Monoclinic Ag4Si2TeSSe4 from first principles

This crystal was built from Ag2SnSSe2 (Cmc21) by replacing Sn by Si, then making a 1 + 1 superlattice of S and Te (010) planes (on the ordered crystal's own axes).

HSE06: hybrid DFT (VASP), gave the structure
r2SCAN: meta-GGA DFT (VASP), relaxed for itself
SevenNet-0+D3(BJ): machine-learned potential, relaxed for itself

Computing times, on virtual CPUs of a shared Intel Xeon server
Method | k-points | One run
HSE06 (VASP) | 2×2×2 | 6.1 min on 4 CPUs
r2SCAN (VASP) | 4×4×4 | 4.4 min on 2 CPUs
mBEEF (VASP) | 4×4×4 | 8 min on 1 CPU
LAK (VASP) | 4×4×4 | 8.8 min on 1 CPU
B3PW91 (VASP) | 2×2×2 | 3.6 min on 4 CPUs
SevenNet-0+D3(BJ) | n/a | under 1 s on 1 CPU
One run is the wall time to compute the 12-atom cell from scratch, at fixed geometry with those k-points, plus any analysis of its bands, orbitals and charges, which differs between methods. Semilocal runs correct the energies, forces and stresses of HSE06 (VASP) for a coarse k-mesh, and a single run's time leaves them out.

Spin-orbit coupling is left out of the properties listed below, though the crystal holds Te. The formation energy's elemental references include the S8 molecule. Optical values are for the mean permittivity over polarisations, from direct transitions, broadened by 0.1 eV or more, and lack excitons, local fields and phonons. They have a k-mesh of their own (6×6×6), which can leave them a few per cent off. For HSE06 they come from its own bands, often on a coarser mesh. The onset of absorption is not the band gap. In tests on known crystals, it was typically 23% too low in PBEsol and 8% too low in r2SCAN, but 9% too high with the hybrid HSE06. The HSE06 k-mesh is coarse, which can put its gap about 0.1 eV off.

The crystal is monoclinic (Cm). Its primitive cell in POSCAR format:
Ag4Si2TeSSe4
1.0
0 6.7089 -0.1843
-6.1649 -0.1006 3.6712
6.1649 -0.1006 3.6712
Te S Se Ag Si
1 1 4 4 2
Direct
0.1584 0.3535 0.3535
0.6754 0.6344 0.6344
0.6065 0.0517 0.3616
0.1091 0.9581 0.6522
0.6065 0.3616 0.0517
0.1091 0.6522 0.9581
0.9865 0.9712 0.3008
0.505 0.9946 0.7047
0.9865 0.3008 0.9712
0.505 0.7047 0.9946
0.5452 0.3524 0.3524
0.0119 0.6647 0.6647

Band gap (eV): HSE06 gives 1.77, r2SCAN gives 1.14
Formation energy (eV/atom): HSE06 gives −0.340, r2SCAN gives −0.296, SevenNet-0+D3(BJ) gives −0.229
Volume per atom (Å³): HSE06 gives 25.29, r2SCAN gives 24.79, SevenNet-0+D3(BJ) gives 23.60
Onset of strong absorption (10 per μm), in eV: HSE06 gives 2.77, r2SCAN gives 2.15

In HSE06 the gap is indirect. LDA in the program GPAW disagrees on the band gap, giving 0.61 eV. PBEsol in the program VASP disagrees on the band gap, giving 0.62 eV.

At 0 K, SevenNet-0+D3(BJ) finds no imaginary vibration at the zone centre.